Relaxed structures: MgFeCr4O8

One point defect at a time was put into MgFeCr4O8: O vacancy (site 2 of 4); Fe-on-Cr antisite (site 2 of 2). The perfect cell has 28 atoms. Its lattice was held, and the atoms relaxed.

MgFeCr4O8 (Imm2), spin-polarized, relaxed in PBEsol:
{"group": "Imm2", "cell": {"a": 5.898, "b": 5.92, "c": 8.12}, "sites": [["Cr", "4c", 0.2496, 0, 0.6245], ["Cr", "4d", 0, 0.2509, 0.3749], ["Fe", "2b", 0, 0.5, 0.7472], ["Mg", "2a", 0, 0, 0.0002], ["O", "4c", 0.2227, 0.5, 0.3678], ["O", "4c", 0.2254, 0, 0.3818], ["O", "4d", 0, 0.2231, 0.6203], ["O", "4d", 0, 0.2774, 0.132]]}

A neutral O vacancy (site 2 of 4) in MgFeCr4O8 (Imm2), 28-atom cell, spin-polarized, relaxed in PBEsol:
27
Lattice="0 -4.1708 -4.1708 0 -4.1864 4.1864 -8.1204 0 0" pbc="T T T"
Mg -0.002 -4.169 -4.169
O -5.01 -5.067 -3.203
Cr -3.027 -5.166 -3.134
Cr -4.964 -3.1 -3.1
O -7.024 -3.013 -3.013
Fe -2.137 -2.243 -2.243
O -7.04 -1.155 -1.155
O -2.975 -5.331 -1.145
Cr -7.117 -3.127 -1.055
O -5.135 -2.993 -1.125
Cr -3.027 -7.32 -0.98
Cr -1.016 -5.226 -1.039
O -1.021 -3.245 -0.967
Cr -5.061 -1.014 -1.014
O -5.01 -7.39 -0.881
O -7.16 -5.126 -0.939
O -3.085 -0.947 -0.947
Mg -4.046 -4.171 0.016
O -1.021 -5.153 0.942
O -7.178 -3.237 0.949
Cr -1.043 -3.148 1.038
Cr -7.117 -5.241 1.06
O -5.135 -5.312 1.193
O -2.997 -3 1.187
O -1.06 -1.177 1.159
Fe -6.06 -2.098 2.089
O -1.06 -3.027 3.01

A neutral Fe-on-Cr antisite (site 2 of 2) in MgFeCr4O8 (Imm2), 28-atom cell, spin-polarized, relaxed in PBEsol:
28
Lattice="0 -4.1708 -4.1708 0 -4.1864 4.1864 -8.1204 0 0" pbc="T T T"
O -5.034 -5.105 -3.17
O -3.098 -3.22 -3.22
Cr -3.043 -5.216 -3.111
Cr -5.077 -3.134 -3.134
O -1.071 -5.335 -3.005
O -7.051 -3.021 -3.021
Fe -6.058 -6.246 -2.06
Fe -2.002 -2.072 -2.072
O -5.152 -3.087 -1.172
O -7.101 -1.175 -1.175
O -1.071 -7.191 -1.149
O -2.971 -5.333 -1.147
Cr -3.043 -7.298 -1.03
Cr -1.01 -5.221 -1.035
Cr -7.097 -3.127 -1.046
Fe -5.068 -1.045 -1.045
O -5.034 -7.356 -0.919
O -7.173 -5.125 -0.938
O -0.98 -3.247 -0.928
O -3.055 -0.926 -0.926
Mg -4.063 -4.184 0.002
Mg -0.011 -0.007 -0.007
O -0.98 -5.114 0.94
O -7.149 -3.234 0.953
Cr -1.004 -3.138 1.049
O -5.152 -5.358 1.099
Cr -7.097 -5.232 1.059
O -2.982 -3.019 1.167
